Relaxed structures: Nb

In strained Nb, one Nb atom in 32 was replaced by Zr or W. All runs used one cell of 32 atoms, in which the atoms and the lattice normal to the strained plane relaxed.

Zr substituting for Nb in Nb (I4/mmm), under +1.5% of biaxial strain in the (001) plane, 1 in 32, relaxed in PBEsol:
{"group": "I4/mmm", "cell": {"a": 9.388, "c": 12.943}, "sites": [["Nb", "2b", 0, 0, 0.5], ["Nb", "4c", 0, 0.5, 0], ["Nb", "4d", 0, 0.5, 0.25], ["Nb", "4e", 0, 0, 0.2488], ["Nb", "8f", 0.25, 0.25, 0.25], ["Nb", "8h", 0.2497, 0.2497, 0], ["Nb", "16n", 0, 0.2485, 0.3755], ["Nb", "16n", 0, 0.2551, 0.1271], ["Zr", "2a", 0, 0, 0]]}

W substituting for Nb in Nb (I4/mmm), under +1.5% of biaxial strain in the (001) plane, 1 in 32, relaxed in PBEsol:
{"group": "I4/mmm", "cell": {"a": 9.388, "c": 12.844}, "sites": [["Nb", "2b", 0, 0, 0.5], ["Nb", "4c", 0, 0.5, 0], ["Nb", "4d", 0, 0.5, 0.25], ["Nb", "4e", 0, 0, 0.2505], ["Nb", "8f", 0.25, 0.25, 0.25], ["Nb", "8h", 0.2498, 0.2498, 0], ["Nb", "16n", 0, 0.2467, 0.1238], ["Nb", "16n", 0, 0.2508, 0.3748], ["W", "2a", 0, 0, 0]]}
